Pb3HgSe4 (P1)

This crystal was modelled from Pb3HgTe4 (C2/m; itself made from PbTe by substitution) by rearranging the Hg and Pb atoms into a pattern of space group P1, then replacing Te by Se.

Method
The geometry is from r2SCAN (VASP, 450 eV cutoff). Single-point runs followed with the hybrid HSE06 (VASP). Values from PBEsol (VASP) follow a separate relaxation.

Computing times, on virtual CPUs of a shared Intel Xeon server
Method | k-points | One run
r2SCAN (VASP) | 3×3×3 | not given
r2SCAN (GPAW) | 3×3×3 | 13 min on 8 CPUs
PBEsol (VASP) | 3×3×3 | not given
SCAN (VASP) | 3×3×3 | not given
MS-PBEl (VASP) | 3×3×3 | not given
Hartree-Fock (VASP) | 2×2×2 | not given
HSE06 (VASP) | 2×2×2 | not given
One run is the wall time to compute the 16-atom cell from scratch, at fixed geometry with those k-points, plus any analysis of its bands, orbitals and charges, which differs between methods. Semilocal runs correct the energies, forces and stresses of HSE06 (VASP) for a coarse k-mesh, and a single run's time leaves them out.

Spin-orbit coupling is left out of the properties listed below, though the crystal holds Hg and Pb. The HSE06 k-mesh is coarse, which can put its gap about 0.05 eV off.

Structure
Triclinic, P1 (No. 1), with a = 7.570 Å, b = 8.549 Å, c = 8.696 Å, α = 61.0°, β = 90.0°, γ = 74.0°
Se (0.746, 0.238, 0.136), (0.746, 0.750, 0.596), (0.798, 0.710, 0.117), (0.717, 0.217, 0.652), (0.202, 0.305, 0.891), (0.240, 0.735, 0.388), (0.295, 0.792, 0.866), (0.272, 0.231, 0.376)
Pb (0.997, 0.004, 0.000), (0.002, 0.499, 0.501), (0.994, 0.001, 0.494), (0.500, 0.499, 0.245), (0.495, 0.510, 0.750), (0.497, 0.005, 0.248)
Hg (0.998, 0.500, 0.011), (0.503, 0.005, 0.729)

Stability
At 0 K, the machine-learned potential PET-OMAD-S finds no imaginary vibration at the zone centre.

Properties
Property | r2SCAN | HSE06 | PBEsol
Band gap (eV) | 0.77 | 1.01 | 0.20
Formation energy (eV/atom) | −0.537 | n/a | −0.414
Volume per atom (Å³) | 29.22 | n/a | 27.81
Harmonic-mean electron mass (m_e) | 0.283 | n/a | n/a

In r2SCAN the gap is indirect; the valence edge is mainly Se p and Pb s. Hartree-Fock typically makes a semiconductor's gap 5.9 eV too wide. Hartree-Fock in the program VASP disagrees on the band gap, giving 5.57 eV.